Computed properties of Sr2AlFeO6 (P4/mmm)

Sr2AlFeO6 was built from Sr2RuFeO6 (P4/mmm; itself made from SrFeO3 by substitution) by replacing Ru by Al.

Structure relaxed by PBEsol in a DFT program. Relaxed separately: the machine-learned potential PET-OMat-S.

Computing times, on virtual CPUs of a shared Intel Xeon (Granite Rapids) server
Method | k-points | One run
PBEsol | 8×8×4 | 46 s on 1 CPU
r2SCAN | 8×8×4 | 2.3 min on 1 CPU
HSEsol | 5×5×2 | 2.1 min on 2 CPUs
PET-OMat-S | n/a | under 1 s on 1 CPU
One run is the wall time to compute the 10-atom cell from scratch, at fixed geometry with those k-points, plus any analysis of its bands, orbitals and charges, which differs between methods.

The density of states is a broadened average over interpolated bands, and can be 20% or more from the value at the Fermi level itself. PBEsol: This metal's phonons change too much with the k-mesh or smearing to give. Bulk Sr2AlFeO6 was computed with parallel spins. At its relaxed geometry under PBEsol, the lower of two antiparallel starts ends within 15 meV per magnetic atom, so the true order is left open.

Property | Method and value
Formation energy (eV/atom) | PBEsol gives −2.445
Spin moment per atom (μB) | PBEsol gives 0.33
Volume per atom (Å³) | PBEsol gives 10.76, PET-OMat-S gives 11.55
Bulk modulus (GPa) | PET-OMat-S gives 125
Density of states at E_F (states/eV per atom) | PBEsol gives 0.26

It has no band gap in PBEsol, and the states at the Fermi level are mainly O p.

At 0 K, PBEsol finds no imaginary vibration at the zone centre.

The crystal is tetragonal (P4/mmm). Its primitive cell in fractional coordinates:
a, b, c = 3.766, 3.766, 7.586 Å; α, β, γ = 90°, 90°, 90°
O 0 0.5 0
O 0.5 0 0
O 0.5 0.5 0.7605
O 0 0.5 0.5
O 0.5 0 0.5
O 0.5 0.5 0.2395
Fe 0.5 0.5 0
Sr 0 0 0.7469
Sr 0 0 0.2531
Al 0.5 0.5 0.5